Orthorhombic Cs2K2Na3LiTe4 from first principles

This crystal was built from CsKNa2Te2 (P4mm) by replacing 25% of the Na by Li in an ordered pattern.

How was it computed?
We optimised the atoms and lattice with plane-wave r2SCAN in our DFT code, keeping the symmetry. We then ran the hybrid HSE06 (VASP) on the result. For comparison we relaxed it with PBEsol (our DFT code).

Computing times, on virtual CPUs of a shared AMD EPYC server
Method | k-points | One run
r2SCAN (our DFT code) | 4×4×4 | 1.9 min on 1 CPU
PBEsol (our DFT code) | 4×4×4 | 81 s on 1 CPU
HISS (our DFT code) | 2×2×2 | 68 s on 1 CPU
HSE06 (VASP) | 2×2×2 | not given
One run is the wall time to compute the 12-atom cell from scratch, at fixed geometry with those k-points, plus any analysis of its bands, orbitals and charges, which differs between methods.

Spin-orbit coupling is left out of the properties listed below, though the crystal holds Te.

Where are the atoms?
data_Cs2K2Na3LiTe4
_symmetry_space_group_name_H-M 'Fmm2'
_symmetry_Int_Tables_number 42
_cell_length_a 10.324
_cell_length_b 10.342
_cell_length_c 16.681
_cell_angle_alpha 90
_cell_angle_beta 90
_cell_angle_gamma 90
loop_
_atom_site_label
_atom_site_fract_x
_atom_site_fract_y
_atom_site_fract_z
Li1 0 0 0.5774
Na1 0 0 0.0751
Na2 0.25 0.25 0.0761
K1 0.2465 0 0.4093
Te1 0 0.24 0.4744
Te2 0.2587 0 0.177
Cs1 0 0.2472 0.2493

What does the calculation predict?
Property | Method and value
Band gap (eV) | r2SCAN gives 2.52, HSE06 gives 2.74, PBEsol gives 1.95
Formation energy (eV/atom) | r2SCAN gives −1.211, PBEsol gives −1.001
Volume per atom (Å³) | r2SCAN gives 37.10, PBEsol gives 35.75
Mean static permittivity | r2SCAN gives 9.3, PBEsol gives 9.9
Bulk modulus (GPa) | PBEsol gives 17

In r2SCAN the gap is indirect; the valence edge is mainly Te p; the conduction edge is mainly K s and Te s.

What is known of its stability?
At 0 K, r2SCAN finds no imaginary vibration at the zone centre. Its r2SCAN energy of mixing from CsKNa2Te2 and CsKLi2Te2 in the P4mm structure is +8 meV/atom.